Monoclinic Be2Pb5S5Se2 from first principles

Be2Pb5S5Se2 was built from Mg2Cd5S5Se2 (Cm; itself made from CdS by substitution) by replacing Cd by Pb, then replacing Mg by Be.

Structure relaxed by r2SCAN in the program VASP. Also run on that structure: the hybrid HSE06 (VASP). Relaxed separately: PBEsol (VASP).

Computing times, on virtual CPUs of a shared Intel Xeon server
Method | k-points | One run
r2SCAN (VASP) | 7×7×3 | not given
r2SCAN (GPAW) | 7×7×3 | 32 min on 8 CPUs
PBEsol (VASP) | 7×7×3 | not given
MGGAC (VASP) | 7×7×3 | not given
SCAN (VASP) | 7×7×3 | not given
HSE06 (VASP) | 4×4×2 | not given
One run is the wall time to compute the 14-atom cell from scratch, at fixed geometry with those k-points, plus any analysis of its bands, orbitals and charges, which differs between methods.

An atom moved by 1.7 Å as the cell relaxed, so its bonds may not be those that it was built with. Spin-orbit coupling is left out of the properties listed below, though the crystal holds Pb. The formation energy's elemental references include the S8 molecule.

The crystal is monoclinic (Cm). Its primitive cell in extended XYZ format, in Å:
14
Lattice="1.9458 9.1692 -0.139 -1.9458 9.1692 -0.139 0 3.5254 10.4159" pbc="T T T"
Be 0 20.42 9.315
Be 0 10.53 7.152
S 0 8.522 3.016
S 0 20.129 5.947
S 0 11.884 8.787
S 0 8.453 7.521
S 0 15.297 0.099
Se 0 2.81 1.25
Se 0 14.223 4.604
Pb 0 11.347 3.058
Pb 0 4.478 6.688
Pb 0 16.554 8.995
Pb 0 5.701 2.154
Pb 0 17.333 4.775

Property | Method and value
Band gap (eV) | r2SCAN gives 1.01, HSE06 gives 1.25, PBEsol gives 0.65
Formation energy (eV/atom) | r2SCAN gives −0.668, PBEsol gives −0.526
Volume per atom (Å³) | r2SCAN gives 26.68, PBEsol gives 25.27
Harmonic-mean electron mass (m_e) | r2SCAN gives 0.562, PBEsol gives 0.534
Harmonic-mean hole mass (m_e) | r2SCAN gives 0.79, PBEsol gives 0.84

In r2SCAN the gap is indirect; the valence edge is mainly Se p, S p and Pb s.

At 0 K, the machine-learned potential SevenNet-l3i5 finds no imaginary vibration at the zone centre.